Relaxed structures: AgAlTe2

The outermost plane of Te on both faces of a (010) film of AgAlTe2 was replaced by S or Se. The film has 8 atoms in its cell. They relaxed, at the in-plane lattice that an earlier step gave it.

A (010) film of AgAlTe2, about 9 Å thick ({110} on the underlying cubic axes), relaxed in PBEsol:
8
Lattice="6.2171 0 0 0 4.4108 0 0 0 19.6605" pbc="T T F"
Te 1.578 2.205 6.346
Ag 0.324 0 7.244
Al 2.648 2.205 8.618
Te 4.292 0 8.803
Te 1.183 2.205 10.857
Al 5.757 0 11.043
Ag 3.433 2.205 12.417
Te 4.686 0 13.315

A (010) film of AgAlTe2, about 9 Å thick ({110} on the underlying cubic axes), relaxed in r2SCAN:
8
Lattice="6.2171 0 0 0 4.4108 0 0 0 19.6605" pbc="T T F"
Te 1.628 2.205 6.295
Ag 0.273 0 7.153
Al 2.655 2.205 8.581
Te 4.286 0 8.836
Te 1.177 2.205 10.824
Al 5.763 0 11.08
Ag 3.382 2.205 12.508
Te 4.737 0 13.366

A (010) film of AgAlTe2, about 9 Å thick ({110} on the underlying cubic axes), with S for the outermost Te, relaxed in PBEsol:
8
Lattice="6.2171 0 0 0 4.4108 0 0 0 19.969" pbc="T T F"
S 1.437 2.205 7.043
Ag 0.556 0 7.501
Te 4.252 0 8.828
Al 2.597 2.205 8.884
Al 5.705 0 11.085
Te 1.143 2.205 11.141
Ag 3.665 2.205 12.468
S 4.546 0 12.926

A (010) film of AgAlTe2, about 9 Å thick ({110} on the underlying cubic axes), with S for the outermost Te, relaxed in r2SCAN:
8
Lattice="6.2171 0 0 0 4.4108 0 0 0 19.969" pbc="T T F"
S 1.493 2.205 6.975
Ag 0.507 0 7.389
Al 2.595 2.205 8.831
Te 4.247 0 8.874
Al 5.704 0 11.138
Te 1.139 2.205 11.095
Ag 3.615 2.205 12.58
S 4.601 0 12.994

A (010) film of AgAlTe2, about 9 Å thick ({110} on the underlying cubic axes), with Se for the outermost Te, relaxed in PBEsol:
8
Lattice="6.2171 0 0 0 4.4108 0 0 0 19.969" pbc="T T F"
Se 1.514 2.205 6.808
Ag 0.45 0 7.486
Al 2.612 2.205 8.829
Te 4.266 0 8.89
Al 5.721 0 11.14
Te 1.158 2.205 11.079
Ag 3.558 2.205 12.483
Se 4.622 0 13.161

A (010) film of AgAlTe2, about 9 Å thick ({110} on the underlying cubic axes), with Se for the outermost Te, relaxed in r2SCAN:
8
Lattice="6.2171 0 0 0 4.4108 0 0 0 19.969" pbc="T T F"
Se 1.569 2.205 6.75
Ag 0.394 0 7.382
Al 2.616 2.205 8.782
Te 4.262 0 8.931
Te 1.154 2.205 11.038
Al 5.725 0 11.187
Ag 3.503 2.205 12.587
Se 4.677 0 13.219
